Relaxed structures: YB2

In YB2, one Y atom in 8 was replaced by V, Cd or Ba. All runs used one cell of 24 atoms, in which the atoms and the lattice relaxed.

V substituting for Y in YB2 (P6/mmm), 1 in 8, relaxed in r2SCAN:
{"group": "P6/mmm", "cell": {"a": 6.511, "c": 7.56}, "sites": [["B", "4h", "1/3", "2/3", 0.2449], ["B", "12o", 0.1613, 0.3226, 0.2414], ["V", "1a", 0, 0, 0], ["Y", "1b", 0, 0, 0.5], ["Y", "3f", 0, 0.5, 0], ["Y", "3g", 0, 0.5, 0.5]]}

V substituting for Y in YB2 (P6/mmm), 1 in 8, relaxed in PBEsol:
{"group": "P6/mmm", "cell": {"a": 6.465, "c": 7.468}, "sites": [["B", "4h", "1/3", "2/3", 0.2448], ["B", "12o", 0.1618, 0.3235, 0.2409], ["V", "1a", 0, 0, 0], ["Y", "1b", 0, 0, 0.5], ["Y", "3f", 0, 0.5, 0], ["Y", "3g", 0, 0.5, 0.5]]}

V substituting for Y in YB2 (P6/mmm), 1 in 8, relaxed in HSE06:
{"group": "P6/mmm", "cell": {"a": 6.492, "c": 7.504}, "sites": [["B", "4h", "1/3", "2/3", 0.2448], ["B", "12o", 0.1611, 0.3222, 0.2409], ["V", "1a", 0, 0, 0], ["Y", "1b", 0, 0, 0.5], ["Y", "3f", 0, 0.5, 0], ["Y", "3g", 0, 0.5, 0.5]]}

Cd substituting for Y in YB2 (P6/mmm), 1 in 8, relaxed in r2SCAN:
{"group": "P6/mmm", "cell": {"a": 6.531, "c": 7.757}, "sites": [["B", "4h", "1/3", "2/3", 0.2455], ["B", "12o", 0.1671, 0.3342, 0.2543], ["Cd", "1a", 0, 0, 0], ["Y", "1b", 0, 0, 0.5], ["Y", "3f", 0, 0.5, 0], ["Y", "3g", 0, 0.5, 0.5]]}

Cd substituting for Y in YB2 (P6/mmm), 1 in 8, relaxed in PBEsol:
{"group": "P6/mmm", "cell": {"a": 6.479, "c": 7.669}, "sites": [["B", "4h", "1/3", "2/3", 0.2457], ["B", "12o", 0.1673, 0.3346, 0.2543], ["Cd", "1a", 0, 0, 0], ["Y", "1b", 0, 0, 0.5], ["Y", "3f", 0, 0.5, 0], ["Y", "3g", 0, 0.5, 0.5]]}

Cd substituting for Y in YB2 (P6/mmm), 1 in 8, relaxed in HSE06:
{"group": "P6/mmm", "cell": {"a": 6.514, "c": 7.713}, "sites": [["B", "4h", "1/3", "2/3", 0.2455], ["B", "12o", 0.1671, 0.3341, 0.2547], ["Cd", "1a", 0, 0, 0], ["Y", "1b", 0, 0, 0.5], ["Y", "3f", 0, 0.5, 0], ["Y", "3g", 0, 0.5, 0.5]]}

Ba substituting for Y in YB2 (P6/mmm), 1 in 8, relaxed in r2SCAN:
{"group": "P6/mmm", "cell": {"a": 6.627, "c": 7.958}, "sites": [["B", "4h", "1/3", "2/3", 0.2556], ["B", "12o", 0.172, 0.344, 0.2613], ["Ba", "1a", 0, 0, 0], ["Y", "1b", 0, 0, 0.5], ["Y", "3f", 0, 0.5, 0], ["Y", "3g", 0, 0.5, 0.5]]}

Ba substituting for Y in YB2 (P6/mmm), 1 in 8, relaxed in PBEsol:
{"group": "P6/mmm", "cell": {"a": 6.552, "c": 7.87}, "sites": [["B", "4h", "1/3", "2/3", 0.2554], ["B", "12o", 0.1711, 0.3422, 0.261], ["Ba", "1a", 0, 0, 0], ["Y", "1b", 0, 0, 0.5], ["Y", "3f", 0, 0.5, 0], ["Y", "3g", 0, 0.5, 0.5]]}

Ba substituting for Y in YB2 (P6/mmm), 1 in 8, relaxed in r2SCAN+SOC:
{"group": "P6/mmm", "cell": {"a": 6.626, "c": 7.957}, "sites": [["B", "4h", "1/3", "2/3", 0.2556], ["B", "12o", 0.172, 0.344, 0.2613], ["Ba", "1a", 0, 0, 0], ["Y", "1b", 0, 0, 0.5], ["Y", "3f", 0, 0.5, 0], ["Y", "3g", 0, 0.5, 0.5]]}

Ba substituting for Y in YB2 (P6/mmm), 1 in 8, relaxed in HSE06:
{"group": "P6/mmm", "cell": {"a": 6.611, "c": 7.914}, "sites": [["B", "4h", "1/3", "2/3", 0.2558], ["B", "12o", 0.1719, 0.3438, 0.2611], ["Ba", "1a", 0, 0, 0], ["Y", "1b", 0, 0, 0.5], ["Y", "3f", 0, 0.5, 0], ["Y", "3g", 0, 0.5, 0.5]]}
